Relaxed structures: AlBN2

In AlBN2, one Al atom in 9 was replaced by Si, Zn or Ge. All runs used one cell of 36 atoms, in which the atoms and the lattice relaxed.

Si substituting for Al in AlBN2 (P3m1), 1 in 9, relaxed in PBEsol (VASP):
{"group": "R3m", "cell": {"a": 8.503, "c": 14.048}, "sites": [["Al", "3a", 0, 0, 0.2798], ["Al", "3a", 0, 0, 0.945], ["Al", "18c", 0.0004, 0.3348, 0.9445], ["B", "9b", 0.1037, 0.5518, 0.1075], ["B", "9b", 0.1096, 0.2192, 0.7737], ["B", "9b", 0.1106, 0.2212, 0.1059], ["N", "3a", 0, 0, 0.1443], ["N", "3a", 0, 0, 0.4844], ["N", "3a", 0, 0, 0.8104], ["N", "9b", 0.1065, 0.2131, 0.6634], ["N", "9b", 0.1108, 0.5554, 0.665], ["N", "9b", 0.111, 0.2221, 0.3335], ["N", "18c", 0.0008, 0.331, 0.81], ["Si", "3a", 0, 0, 0.6121]]}

Zn substituting for Al in AlBN2 (P3m1), 1 in 9, spin-polarized, relaxed in PBEsol (VASP):
{"group": "R3m", "cell": {"a": 8.516, "c": 14.152}, "sites": [["Al", "3a", 0, 0, 0.2806], ["Al", "3a", 0, 0, 0.6114], ["Al", "18c", 0.0026, 0.3356, 0.6118], ["B", "9b", 0.1094, 0.2187, 0.7715], ["B", "9b", 0.1097, 0.5548, 0.1067], ["B", "9b", 0.1109, 0.5555, 0.7744], ["N", "3a", 0, 0, 0.146], ["N", "3a", 0, 0, 0.4772], ["N", "3a", 0, 0, 0.8033], ["N", "9b", 0.1064, 0.5532, 0.6695], ["N", "9b", 0.1095, 0.5548, 0.9986], ["N", "9b", 0.1105, 0.5552, 0.3306], ["N", "18c", 0.0026, 0.3351, 0.4781], ["Zn", "3a", 0, 0, 0.9382]]}

Ge substituting for Al in AlBN2 (P3m1), 1 in 9, relaxed in PBEsol (VASP):
{"group": "R3m", "cell": {"a": 8.53, "c": 14.138}, "sites": [["Al", "3a", 0, 0, 0.2792], ["Al", "3a", 0, 0, 0.6123], ["Al", "18c", 0.0009, 0.3338, 0.278], ["B", "9b", 0.1059, 0.553, 0.4388], ["B", "9b", 0.1107, 0.2213, 0.4396], ["B", "9b", 0.1107, 0.2215, 0.1086], ["Ge", "3a", 0, 0, 0.9432], ["N", "3a", 0, 0, 0.1447], ["N", "3a", 0, 0, 0.4775], ["N", "3a", 0, 0, 0.8076], ["N", "9b", 0.1101, 0.555, 0.3318], ["N", "9b", 0.1109, 0.5554, 0.6668], ["N", "9b", 0.111, 0.5555, 0.9989], ["N", "18c", 0.0014, 0.3346, 0.8107]]}
